Computed properties of BaCoO2 (P4/nmm)

BaCoO2 was modelled from BaMgO2 (P4/nmm) by replacing Mg by Zn, then replacing Zn by Co.

Method
Structure relaxed by r2SCAN in the program VASP. Also run on that structure: PBEsol+SOC (VASP). Relaxed separately: PBEsol (VASP) and the machine-learned potential PET-OMat-S.

Computing times, on virtual CPUs of a shared Intel Xeon server
Method | k-points | One run
r2SCAN (VASP) | 10×10×5 | 5 min on 12 CPUs
PBEsol (VASP) | 10×10×5 | 5.1 min on 2 CPUs
PBEsol+SOC (VASP) | 10×10×5 | 6.2 min on 6 CPUs
HSE06 (VASP) | 6×6×3 | 38 min on 16 CPUs
PET-OMat-S | n/a | under 1 s on 1 CPU
One run is the wall time to compute the 8-atom cell from scratch, at fixed geometry with those k-points, plus any analysis of its bands, orbitals and charges, which differs between methods.

A machine-learned potential finds that this structure, once disturbed, distorts and gains at least 8 meV per atom. r2SCAN tends to overstate a metal's moments. Optical values are for the mean permittivity over polarisations, from direct transitions, broadened by 0.1 eV or more, and lack excitons, local fields and phonons. They have a k-mesh of their own (16×16×8), which can leave them a few per cent off. Free electrons have Gaussian fillings of 0.2 eV here, and an assumed damping of 0.1 eV. In tests on transparent crystals, the index at 589 nm was typically 11% too high in PBEsol and 6% too high in r2SCAN. In tests on known metals, the reflectance of orange or red light was typically 5 points off, but up to 30 in coloured ones such as copper and gold. Where d or f shells are partly filled, semilocal DFT can put their empty levels several eV too low, or make an insulator a metal, and the spectrum is then far off. In tests on known crystals, the index and extinction at 193 nm were typically 0.1 off, and at times 0.6. Bulk BaCoO2 was computed with parallel spins. At its relaxed geometry under PBEsol, the lower of two antiparallel starts ends about 50 meV per magnetic atom lower, so the moment, gap and stability given are not the ground state's.

Structure
Tetragonal, P4/nmm (No. 129, origin choice 1), with a = 3.914 Å, c = 7.758 Å
O 2a (0, 0, 0), 2c (0, 1/2, 0.343)
Co 2c (0, 1/2, 0.094)
Ba 2c (1/2, 0, 0.314)

Properties
Formation energy (eV/atom): r2SCAN gives −1.949, PBEsol gives −1.684
Spin moment per atom (μB): r2SCAN gives 0.75, PBEsol gives 0.67, PBEsol+SOC gives 0.74
Volume per atom (Å³): r2SCAN gives 14.86, PBEsol gives 14.27, PET-OMat-S gives 15.61
Reflectance at 589 nm (%): r2SCAN gives 9.9, PBEsol gives 11.3
Refractive index at 589 nm: r2SCAN gives 1.91, PBEsol gives 1.87
Extinction coefficient at 193 nm: r2SCAN gives 0.87, PBEsol gives 0.99

It has no band gap in r2SCAN, and the states at the Fermi level are mainly Co d.

Stability
At 0 K, PET-OMat-S finds a vibration that is very soft or unstable.